Relaxed structures: MgCdZn2Se4

The amount of Ga in MgCdZn2Se4 was varied, by putting it in place of one Zn atom (site 2 of 2) in cells of 32 and 16 atoms. In each cell the atoms and the lattice relaxed.

Ga substituting for Zn (site 2 of 2) in MgCdZn2Se4 (Pm), 12.5% Ga, relaxed in PBEsol (GPAW):
32
Lattice="4.7949 0 6.7589 -2.3768 8.2554 6.7443 -2.3768 -8.2554 6.7443" pbc="T T T"
Mg -1.191 -2.083 3.41
Mg -1.191 2.083 3.41
Cd -2.359 -4.123 6.745
Cd -2.355 0 6.742
Cd -2.359 4.123 6.745
Zn 1.188 -2.08 6.793
Cd 4.769 0 6.776
Zn 1.188 2.08 6.793
Se 0.11 -4.152 7.631
Se 3.477 -2.076 7.631
Se 0.115 0 7.63
Se 3.477 2.076 7.631
Se 0.11 4.152 7.631
Zn 0.022 -4.12 10.113
Mg -3.52 -2.072 10.13
Zn 0.03 0 10.118
Mg -3.52 2.072 10.13
Zn 0.022 4.12 10.113
Se 2.336 -4.152 10.906
Se 2.351 0 10.902
Se 2.336 4.152 10.906
Se -1.13 -6.131 11.044
Se -1.075 -2.066 10.961
Se -1.075 2.066 10.961
Se -1.13 6.131 11.044
Zn -1.157 -2.085 13.437
Zn -1.157 2.085 13.437
Se -2.261 0 14.241
Se 1.103 -2.06 14.354
Se 1.103 2.06 14.354
Ga -2.385 0 16.819
Se -0.008 0 17.663

Ga substituting for Zn (site 2 of 2) in MgCdZn2Se4 (Pm), 25% Ga, relaxed in PBEsol (GPAW):
16
Lattice="-2.3951 4.1755 6.7848 -2.3951 -4.1755 6.7848 7.1382 -4.1755 -0.0166" pbc="T T T"
Ga 2.192 0 3.321
Zn 2.406 -4.175 3.391
Se 4.726 -4.175 4.165
Se 1.229 -2.192 4.308
Zn 1.201 -6.269 6.784
Zn 1.201 -2.082 6.784
Cd -2.352 0 6.79
Se 0.11 -4.175 7.547
Se 3.48 -6.259 7.643
Se 3.48 -2.092 7.643
Se 0.127 0 7.671
Mg -3.599 -2.06 10.208
Mg -3.599 2.06 10.208
Se 2.213 -4.175 10.915
Se -1.166 -1.984 11.093
Cd 2.347 -4.175 13.523
